Orthorhombic Sc4BiTe3 from first principles

The starting structure is a calculated one from the Alexandria database (agm006052283).

How was it computed?
The geometry is from r2SCAN (our DFT code, 500 eV cutoff) under symmetry constraints. Values from the hybrid HSE06 (our DFT code), PBEsol (our DFT code) and the hybrid HSEsol+SOC (our DFT code) follow a separate relaxation.

Computing times, on virtual CPUs of a shared AMD EPYC server
Method | k-points | One run
r2SCAN (our DFT code) | 6×6×10 | 85 s on 1 CPU
r2SCAN (VASP) | 6×6×10 | not given
PBEsol (our DFT code) | 6×6×10 | 76 s on 1 CPU
LAK (VASP) | 6×6×10 | not given
HSE06 (our DFT code) | 5×5×8 | 53 s on 6 CPUs
HSEsol+SOC (our DFT code) | 5×5×8 | 2.3 min on 16 CPUs
One run is the wall time to compute the 8-atom cell from scratch, at fixed geometry with those k-points, plus any analysis of its bands, orbitals and charges, which differs between methods.

HSE06 tends to make a metal's bands too wide and its moments too large, so a GGA is often nearer to measurement. HSEsol+SOC tends to make a metal's bands too wide and its moments too large, so a GGA is often nearer to measurement. HSEsol is HSE06's screened hybrid on PBEsol in place of PBE. The density of states is a broadened average over interpolated bands, and can be 20% or more from the value at the Fermi level itself.

What does the calculation predict?
Property | r2SCAN | HSE06 | PBEsol | HSEsol+SOC
Formation energy (eV/atom) | −1.186 | −1.150 | −1.064 | n/a
Volume per atom (Å³) | 25.90 | 25.51 | 24.85 | 24.73
Bulk modulus (GPa) | 66 | 69 | 69 | n/a
Density of states within 0.4 eV of E_F (states/eV per atom) | 0.70 | 0.54 | 0.66 | 0.51
Shear modulus (GPa) | 35 | 34 | 33 | n/a
Debye temperature from elasticity (K) | 265 | 262 | 259 | n/a

It has no band gap in r2SCAN, and the states at the Fermi level are mainly Sc d. It has none in HSE06 or HSEsol+SOC either.

What is known of its stability?
At 0 K, PBEsol finds a vibration that is very soft or unstable.

Where are the atoms?
data_Sc4BiTe3
_symmetry_space_group_name_H-M 'Cmmm'
_symmetry_Int_Tables_number 65
_cell_length_a 8.372
_cell_length_b 11.838
_cell_length_c 4.181
_cell_angle_alpha 90
_cell_angle_beta 90
_cell_angle_gamma 90
loop_
_atom_site_label
_atom_site_fract_x
_atom_site_fract_y
_atom_site_fract_z
Sc1 0.25 0 0.5
Sc2 0 0.2504 0
Te1 0 0.5 0
Te2 0.25 0.25 0.5
Bi1 0 0 0